Relaxed structures: Mg2HfTi3O10

The amount of V in Mg2HfTi3O10 was varied, by putting it in place of one Ti atom (site 3 of 3) in cells of 48 and 32 atoms. In each cell the atoms and the lattice relaxed.

V substituting for Ti (site 3 of 3) in Mg2HfTi3O10 (Cm), 11.1% V, spin-polarized, relaxed in HSE06:
48
Lattice="-4.9155 -5.6859 0.0447 -4.9155 5.6859 0.0447 0.0916 0 -10.0859" pbc="T T T"
O -7.926 -1.891 -9.384
Ti -3.52 -1.9 -9.36
O -3.006 0 -9.443
O -7.926 1.891 -9.384
Ti -3.52 1.9 -9.36
Ti -8.44 0 -9.314
O -5.271 -1.892 -8.898
O -0.359 0 -8.924
O -5.271 1.892 -8.898
O -2.688 -1.891 -7.591
Mg -1.864 0 -7.579
O -2.688 1.891 -7.591
Mg -6.769 -1.895 -7.53
O -7.608 0 -7.511
Mg -6.769 1.895 -7.53
O -5.255 -1.904 -6.196
O -0.277 0 -6.24
O -5.255 1.904 -6.196
O -2.979 0 -5.757
O -7.944 -1.906 -5.703
Ti -3.54 -1.901 -5.723
V -8.465 0 -5.719
O -7.944 1.906 -5.703
Ti -3.54 1.901 -5.723
O -1.835 -1.898 -4.417
O -6.8 0 -4.448
O -1.835 1.898 -4.417
Hf -6.2 -1.885 -4.303
Hf -1.267 0 -4.299
Hf -6.2 1.885 -4.303
O -4.28 -1.853 -3.916
O -9.202 0 -3.853
O -4.28 1.853 -3.916
O -7.061 -1.882 -2.373
Mg -3.021 -1.902 -2.402
Mg -7.955 0 -2.351
O -2.143 0 -2.405
O -7.061 1.882 -2.373
Mg -3.021 1.902 -2.402
O -4.51 -1.901 -1.072
O -4.51 1.901 -1.072
O -9.428 0 -1.004
Ti -6.239 -1.892 -0.561
O -1.862 -1.899 -0.56
Ti -1.336 0 -0.586
Ti -6.239 1.892 -0.561
O -1.862 1.899 -0.56
O -6.775 0 -0.507

V substituting for Ti (site 3 of 3) in Mg2HfTi3O10 (Cm), 11.1% V, spin-polarized, relaxed in PBEsol:
48
Lattice="-4.9175 -5.687 0.0413 -4.9175 5.687 0.0413 0.0847 0 -10.0762" pbc="T T T"
O -7.936 -1.893 -9.385
Ti -3.526 -1.901 -9.361
O -3.015 0 -9.438
O -7.936 1.893 -9.385
Ti -3.526 1.901 -9.361
Ti -8.445 0 -9.318
O -5.282 -1.892 -8.883
O -0.366 0 -8.907
O -5.282 1.892 -8.883
O -2.697 -1.893 -7.581
Mg -1.885 0 -7.573
O -2.697 1.893 -7.581
Mg -6.792 -1.897 -7.528
O -7.626 0 -7.501
Mg -6.792 1.897 -7.528
O -5.272 -1.906 -6.196
O -0.289 0 -6.243
O -5.272 1.906 -6.196
O -7.965 -1.898 -5.696
Ti -3.544 -1.906 -5.718
V -8.471 0 -5.716
O -2.986 0 -5.75
O -7.965 1.898 -5.696
Ti -3.544 1.906 -5.718
O -1.843 -1.902 -4.411
O -6.813 0 -4.44
O -1.843 1.902 -4.411
Hf -6.202 -1.884 -4.305
Hf -1.275 0 -4.304
Hf -6.202 1.884 -4.305
O -4.292 -1.846 -3.903
O -9.215 0 -3.854
O -4.292 1.846 -3.903
O -7.062 -1.882 -2.38
Mg -3.003 -1.902 -2.408
Mg -7.942 0 -2.363
O -2.139 0 -2.413
O -7.062 1.882 -2.38
Mg -3.003 1.902 -2.408
O -4.502 -1.902 -1.08
O -4.502 1.902 -1.08
O -9.422 0 -1.017
Ti -6.237 -1.892 -0.562
O -1.851 -1.898 -0.562
Ti -1.331 0 -0.583
Ti -6.237 1.892 -0.562
O -1.851 1.898 -0.562
O -6.768 0 -0.51

V substituting for Ti (site 3 of 3) in Mg2HfTi3O10 (Cm), 11.1% V, spin-polarized, relaxed in r2SCAN:
48
Lattice="-4.9234 -5.6969 0.0423 -4.9234 5.6969 0.0423 0.0868 0 -10.0943" pbc="T T T"
O -7.945 -1.895 -9.393
Ti -3.53 -1.904 -9.37
O -3.017 0 -9.448
O -7.945 1.895 -9.393
Ti -3.53 1.904 -9.37
Ti -8.456 0 -9.326
O -5.288 -1.895 -8.901
O -0.368 0 -8.925
O -5.288 1.895 -8.901
O -2.685 -1.895 -7.595
Mg -1.876 0 -7.585
O -2.685 1.895 -7.595
Mg -6.79 -1.9 -7.54
O -7.614 0 -7.517
Mg -6.79 1.9 -7.54
O -5.276 -1.908 -6.206
O -0.291 0 -6.249
O -5.276 1.908 -6.206
O -2.989 0 -5.762
O -7.964 -1.908 -5.71
Ti -3.548 -1.906 -5.73
V -8.483 0 -5.727
O -7.964 1.908 -5.71
Ti -3.548 1.906 -5.73
O -1.838 -1.903 -4.412
O -6.814 0 -4.444
O -1.838 1.903 -4.412
Hf -6.211 -1.889 -4.308
Hf -1.273 0 -4.303
Hf -6.211 1.889 -4.308
O -4.296 -1.853 -3.911
O -9.226 0 -3.853
O -4.296 1.853 -3.911
O -7.083 -1.886 -2.384
Mg -3.016 -1.905 -2.412
Mg -7.959 0 -2.364
O -2.156 0 -2.415
O -7.083 1.886 -2.384
Mg -3.016 1.905 -2.412
O -4.509 -1.905 -1.084
O -4.509 1.905 -1.084
O -9.436 0 -1.018
Ti -6.247 -1.896 -0.57
O -1.858 -1.902 -0.569
Ti -1.336 0 -0.592
Ti -6.247 1.896 -0.57
O -1.858 1.902 -0.569
O -6.78 0 -0.517

V substituting for Ti (site 3 of 3) in Mg2HfTi3O10 (Cm), 16.7% V, spin-polarized, relaxed in HSE06:
32
Lattice="-4.9092 1.8952 0.0454 4.9092 5.6856 -0.045 0.0929 -3.791 -10.0874" pbc="T T T"
O 1.905 1.9 -9.48
Ti -3.521 -1.894 -9.362
O -3.008 -0.006 -9.433
Ti 1.398 -0.003 -9.398
O 4.553 1.899 -8.977
O -0.358 -0.007 -8.937
Mg -1.853 0 -7.57
O 2.226 0 -7.641
Mg 3.048 1.894 -7.622
O 2.23 3.789 -7.609
O -0.34 0.027 -6.238
O -0.269 3.765 -6.247
O -3.022 0.008 -5.753
Ti 1.373 0.004 -5.763
O 1.927 1.886 -5.802
V 1.373 3.786 -5.81
O 3.049 3.787 -4.544
O -1.836 1.898 -4.41
Hf -1.286 -0.005 -4.348
Hf -1.27 3.796 -4.307
O 0.631 -0.013 -3.956
O 0.632 3.804 -3.951
O -2.139 -0.015 -2.413
Mg -3.017 1.892 -2.401
O -2.146 3.806 -2.416
Mg 1.87 3.793 -2.443
O -4.504 1.892 -1.058
O 0.399 3.795 -1.108
O -1.857 1.895 -0.568
Ti -1.325 3.792 -0.59
O 3.046 3.79 -0.591
Ti 3.577 5.684 -0.647

V substituting for Ti (site 3 of 3) in Mg2HfTi3O10 (Cm), 16.7% V, spin-polarized, relaxed in PBEsol:
32
Lattice="-4.9105 1.8958 0.0419 4.9104 5.687 -0.0415 0.0857 -3.7919 -10.0769" pbc="T T T"
O 1.899 1.899 -9.473
Ti -3.525 -1.894 -9.36
O -3.016 -0.005 -9.429
Ti 1.395 -0.003 -9.396
O 4.545 1.9 -8.953
O -0.366 -0.006 -8.92
Mg -1.875 0.001 -7.564
O 2.219 0 -7.625
Mg 3.028 1.894 -7.612
O 2.214 3.79 -7.59
O -0.355 0.024 -6.236
O -0.284 3.767 -6.246
Ti 1.371 0.001 -5.756
O 1.912 1.895 -5.787
V 1.37 3.789 -5.799
O -3.04 0 -5.744
O 3.039 3.789 -4.526
O -1.843 1.898 -4.41
Hf -1.287 -0.005 -4.348
Hf -1.275 3.796 -4.308
O 0.621 -0.015 -3.938
O 0.624 3.81 -3.943
O -2.136 -0.012 -2.417
Mg -3.001 1.892 -2.405
O -2.144 3.804 -2.423
Mg 1.891 3.795 -2.448
O -4.495 1.892 -1.065
O 0.409 3.795 -1.116
O -1.847 1.897 -0.567
Ti -1.32 3.792 -0.587
O 3.058 3.79 -0.592
Ti 3.582 5.686 -0.64

V substituting for Ti (site 3 of 3) in Mg2HfTi3O10 (Cm), 16.7% V, spin-polarized, relaxed in r2SCAN:
32
Lattice="-4.9169 1.899 0.0432 4.9168 5.6968 -0.0428 0.0884 -3.7984 -10.0956" pbc="T T T"
O 1.903 1.903 -9.483
Ti -3.529 -1.898 -9.371
O -3.019 -0.006 -9.438
Ti 1.397 -0.003 -9.406
O 4.552 1.903 -8.975
O -0.367 -0.007 -8.938
Mg -1.866 0 -7.577
O 2.238 0 -7.642
Mg 3.045 1.898 -7.626
O 2.239 3.796 -7.609
O -0.284 3.773 -6.255
O -0.352 0.026 -6.247
O -3.033 0.006 -5.759
Ti 1.373 0.003 -5.768
O 1.922 1.892 -5.804
V 1.371 3.795 -5.813
O 3.051 3.795 -4.534
Hf -1.289 -0.005 -4.352
O -1.838 1.901 -4.407
Hf -1.276 3.803 -4.31
O 0.624 -0.014 -3.948
O 0.624 3.815 -3.946
Mg 1.883 3.801 -2.452
O -2.152 -0.014 -2.422
Mg -3.012 1.895 -2.41
O -2.16 3.812 -2.425
O -4.503 1.895 -1.069
O 0.408 3.802 -1.118
Ti 3.585 5.695 -0.651
O -1.854 1.899 -0.575
Ti -1.325 3.799 -0.596
O 3.058 3.797 -0.598
